Relaxed structures: PtSb2

The amount of Bi in PtSb2 was varied, by putting it in place of one Sb atom in cells of 24 and 12 atoms. In each cell the atoms and the lattice relaxed.

Bi substituting for Sb in PtSb2 (Pa-3), 6.25% Bi, relaxed in r2SCAN (VASP):
{"group": "R3", "cell": {"a": 9.24, "c": 22.482}, "sites": [["Bi", "3a", 0, 0, 0.6874], ["Pt", "3a", 0, 0, 0.0001], ["Pt", "3a", 0, 0, 0.5004], ["Pt", "9b", 0.0003, 0.4999, 0.5], ["Pt", "9b", 0.0067, 0.5036, 0.9995], ["Sb", "3a", 0, 0, 0.1866], ["Sb", "3a", 0, 0, 0.3114], ["Sb", "3a", 0, 0, 0.8149], ["Sb", "9b", 0.0002, 0.7492, 0.5625], ["Sb", "9b", 0.0015, 0.7504, 0.0624], ["Sb", "9b", 0.0835, 0.4163, 0.6043], ["Sb", "9b", 0.0842, 0.4171, 0.1043]]}

Bi substituting for Sb in PtSb2 (Pa-3), 6.25% Bi, relaxed in PBE (VASP):
{"group": "R3", "cell": {"a": 9.309, "c": 22.625}, "sites": [["Bi", "3a", 0, 0, 0.6871], ["Pt", "3a", 0, 0, 0.0001], ["Pt", "3a", 0, 0, 0.5004], ["Pt", "9b", 0.0002, 0.4998, 0.5], ["Pt", "9b", 0.0069, 0.5038, 0.9995], ["Sb", "3a", 0, 0, 0.1861], ["Sb", "3a", 0, 0, 0.3116], ["Sb", "3a", 0, 0, 0.8154], ["Sb", "9b", 0.0002, 0.2502, 0.9378], ["Sb", "9b", 0.0003, 0.2495, 0.4378], ["Sb", "9b", 0.0008, 0.75, 0.0622], ["Sb", "9b", 0.0826, 0.6672, 0.2291]]}

Bi substituting for Sb in PtSb2 (Pa-3), 12.5% Bi, relaxed in r2SCAN (VASP):
{"group": "R3", "cell": {"a": 9.287, "c": 11.211}, "sites": [["Bi", "3a", 0, 0, 0.6277], ["Pt", "3a", 0, 0, 0.9989], ["Pt", "9b", 0.007, 0.5035, 0.0009], ["Sb", "3a", 0, 0, 0.3721], ["Sb", "9b", 0.0013, 0.252, 0.8753], ["Sb", "9b", 0.0842, 0.6674, 0.7909]]}

Bi substituting for Sb in PtSb2 (Pa-3), 12.5% Bi, relaxed in PBE (VASP):
{"group": "R3", "cell": {"a": 9.361, "c": 11.275}, "sites": [["Bi", "3a", 0, 0, 0.6287], ["Pt", "3a", 0, 0, 0.9988], ["Pt", "9b", 0.0072, 0.5036, 0.001], ["Sb", "3a", 0, 0, 0.3712], ["Sb", "9b", 0.0006, 0.2518, 0.8756], ["Sb", "9b", 0.0839, 0.6667, 0.7905]]}
